Computed properties of Ta3TiSi4 (Cmc21)

This crystal was modelled from TiSi (Pnma) by replacing 75% of the Ti by Ta in an ordered pattern.

r2SCAN: meta-GGA DFT (our DFT code), gave the structure
HSE06: hybrid DFT (our DFT code), relaxed for itself
PBEsol: plane-wave DFT (our DFT code), relaxed for itself

Computing times, on virtual CPUs of a shared AMD EPYC server
Method | k-points | One run
r2SCAN (our DFT code) | 6×6×5 | 3 min on 1 CPU
r2SCAN (GPAW) | 6×6×5 | not given
PBEsol (our DFT code) | 6×6×5 | 98 s on 1 CPU
v2-sregTM (VASP) | 6×6×5 | not given
HSE06 (our DFT code) | 6×6×5 | 90 s on 8 CPUs
HSE12s+SOC (our DFT code) | 6×6×5 | 9.4 min on 16 CPUs
PBEsol+DMFT (w2dynamics) | 6×6×6 | not given
One run is the wall time to compute the 16-atom cell from scratch, at fixed geometry with those k-points, plus any analysis of its bands, orbitals and charges, which differs between methods. DMFT's k-points and times are for primitive cells, which can have fewer atoms, and one run covers its bands and all the iterations of its loop.

HSE06 tends to make a metal's bands too wide and its moments too large, so a GGA is often nearer to measurement. The density of states is a broadened average over interpolated bands, and can be 20% or more from the value at the Fermi level itself.

The crystal is orthorhombic (Cmc21). Its primitive cell in fractional coordinates:
a, b, c = 6.231, 6.231, 6.435 Å; α, β, γ = 90°, 90°, 74.13°
Si 0.4456 0.1952 0.0439
Si 0.9452 0.6956 0.0439
Si 0.5556 0.8056 0.9582
Si 0.0575 0.3075 0.955
Si 0.4444 0.6944 0.4582
Si 0.9425 0.1925 0.455
Si 0.5544 0.3048 0.5439
Si 0.0548 0.8044 0.5439
Ta 0.1911 0.9371 0.176
Ta 0.6871 0.4411 0.176
Ta 0.8112 0.0612 0.8234
Ta 0.1888 0.4388 0.3234
Ta 0.3129 0.0589 0.676
Ta 0.8089 0.5629 0.676
Ti 0.3112 0.5612 0.8236
Ti 0.6888 0.9388 0.3236

Formation energy (eV/atom): r2SCAN gives −0.538, HSE06 gives −0.579, PBEsol gives −0.582
Volume per atom (Å³): r2SCAN gives 15.02, HSE06 gives 14.96, PBEsol gives 14.88
Density of states within 0.4 eV of E_F (states/eV per atom): r2SCAN gives 0.48, HSE06 gives 0.39, PBEsol gives 0.52

It has no band gap in r2SCAN, and the states at the Fermi level are mainly Ta d and Ti d. It has none in HSE06 or HSE12s+SOC either. Dynamical mean-field theory (PBEsol+DMFT in w2dynamics; U = 3.7 eV and J = 0.57 eV on Ti d) describes the paramagnet at 600 K. Such results depend on U and J. The paramagnet is a Fermi liquid. It has a mass enhancement of 1.0 and no large unscreened d moment.

At 0 K, the machine-learned potential PET-OMAD-S finds it unstable, with imaginary vibration at the zone centre (down to 60i cm⁻¹). Its r2SCAN energy of mixing from TiSi and TaSi in the Pnma structure is −17 meV/atom.